Relaxed structures: Pb5Se4Te

In Pb5Se4Te, every Pb atom was replaced by Ge, Sn or Ba. Each began in the structure of Pb5Se4Te, and the atoms and the lattice relaxed within its symmetry.

Pb5Se4Te (Immm), relaxed in PBEsol (our DFT code):
{"group": "Immm", "cell": {"a": 4.36, "b": 6.186, "c": 21.81}, "sites": [["Pb", "2a", 0, 0, 0], ["Pb", "4i", 0, 0, 0.198], ["Pb", "4i", 0, 0, 0.3931], ["Se", "4j", 0, 0.5, 0.2036], ["Se", "4j", 0, 0.5, 0.4002], ["Te", "2d", 0, 0.5, 0]]}

Pb5Se4Te (Immm), relaxed in rev-vdW-DF2 (CP2K):
{"group": "Immm", "cell": {"a": 4.469, "b": 6.341, "c": 22.352}, "sites": [["Pb", "2a", 0, 0, 0], ["Pb", "4i", 0, 0, 0.1981], ["Pb", "4i", 0, 0, 0.3932], ["Se", "4j", 0, 0.5, 0.2035], ["Se", "4j", 0, 0.5, 0.4001], ["Te", "2d", 0, 0.5, 0]]}

Ge5Se4Te (Immm), unstable to distortion according to a learned potential, relaxed in PBEsol (our DFT code):
{"group": "Immm", "cell": {"a": 3.982, "b": 5.646, "c": 19.889}, "sites": [["Ge", "2a", 0, 0, 0], ["Ge", "4i", 0, 0, 0.1987], ["Ge", "4i", 0, 0, 0.3935], ["Se", "4j", 0, 0.5, 0.2032], ["Se", "4j", 0, 0.5, 0.4], ["Te", "2d", 0, 0.5, 0]]}

Ge5Se4Te (Immm), unstable to distortion according to a learned potential, relaxed in rev-vdW-DF2 (CP2K):
{"group": "Immm", "cell": {"a": 4.083, "b": 5.79, "c": 20.394}, "sites": [["Ge", "2a", 0, 0, 0], ["Ge", "4i", 0, 0, 0.1988], ["Ge", "4i", 0, 0, 0.3934], ["Se", "4j", 0, 0.5, 0.2031], ["Se", "4j", 0, 0.5, 0.3997], ["Te", "2d", 0, 0.5, 0]]}

Sn5Se4Te (Immm), relaxed in PBEsol (our DFT code):
{"group": "Immm", "cell": {"a": 4.25, "b": 6.029, "c": 21.261}, "sites": [["Se", "4j", 0, 0.5, 0.2039], ["Se", "4j", 0, 0.5, 0.4005], ["Sn", "2a", 0, 0, 0], ["Sn", "4i", 0, 0, 0.1982], ["Sn", "4i", 0, 0, 0.393], ["Te", "2d", 0, 0.5, 0]]}

Sn5Se4Te (Immm), relaxed in rev-vdW-DF2 (CP2K):
{"group": "Immm", "cell": {"a": 4.367, "b": 6.191, "c": 21.813}, "sites": [["Se", "4j", 0, 0.5, 0.2035], ["Se", "4j", 0, 0.5, 0.4002], ["Sn", "2a", 0, 0, 0], ["Sn", "4i", 0, 0, 0.1986], ["Sn", "4i", 0, 0, 0.3937], ["Te", "2d", 0, 0.5, 0]]}

Ba5Se4Te (Immm), relaxed in PBEsol (our DFT code):
{"group": "Immm", "cell": {"a": 4.678, "b": 6.645, "c": 23.445}, "sites": [["Ba", "2a", 0, 0, 0], ["Ba", "4i", 0, 0, 0.1987], ["Ba", "4i", 0, 0, 0.3934], ["Se", "4j", 0, 0.5, 0.2029], ["Se", "4j", 0, 0.5, 0.3992], ["Te", "2d", 0, 0.5, 0]]}

Ba5Se4Te (Immm), relaxed in rev-vdW-DF2 (CP2K):
{"group": "Immm", "cell": {"a": 4.763, "b": 6.758, "c": 23.844}, "sites": [["Ba", "2a", 0, 0, 0], ["Ba", "4i", 0, 0, 0.1987], ["Ba", "4i", 0, 0, 0.3939], ["Se", "4j", 0, 0.5, 0.2027], ["Se", "4j", 0, 0.5, 0.3994], ["Te", "2d", 0, 0.5, 0]]}

Ba5Se4Te (Immm), held on the lattice of Pb5Se4Te, relaxed in PBEsol (our DFT code):
{"group": "Immm", "cell": {"a": 4.36, "b": 6.186, "c": 21.81}, "sites": [["Ba", "2a", 0, 0, 0], ["Ba", "4i", 0, 0, 0.1973], ["Ba", "4i", 0, 0, 0.3926], ["Se", "4j", 0, 0.5, 0.2049], ["Se", "4j", 0, 0.5, 0.4011], ["Te", "2d", 0, 0.5, 0]]}

Ba5Se4Te (Immm), held on the lattice of Pb5Se4Te, relaxed in r2SCAN (our DFT code):
{"group": "Immm", "cell": {"a": 4.416, "b": 6.266, "c": 22.087}, "sites": [["Ba", "2a", 0, 0, 0], ["Ba", "4i", 0, 0, 0.1975], ["Ba", "4i", 0, 0, 0.3927], ["Se", "4j", 0, 0.5, 0.2046], ["Se", "4j", 0, 0.5, 0.4008], ["Te", "2d", 0, 0.5, 0]]}

Ba5Se4Te (Immm), held on the lattice of Pb5Se4Te, relaxed in rev-vdW-DF2 (CP2K):
{"group": "Immm", "cell": {"a": 4.469, "b": 6.341, "c": 22.351}, "sites": [["Ba", "2a", 0, 0, 0], ["Ba", "4i", 0, 0, 0.1978], ["Ba", "4i", 0, 0, 0.3932], ["Se", "4j", 0, 0.5, 0.2041], ["Se", "4j", 0, 0.5, 0.4006], ["Te", "2d", 0, 0.5, 0]]}
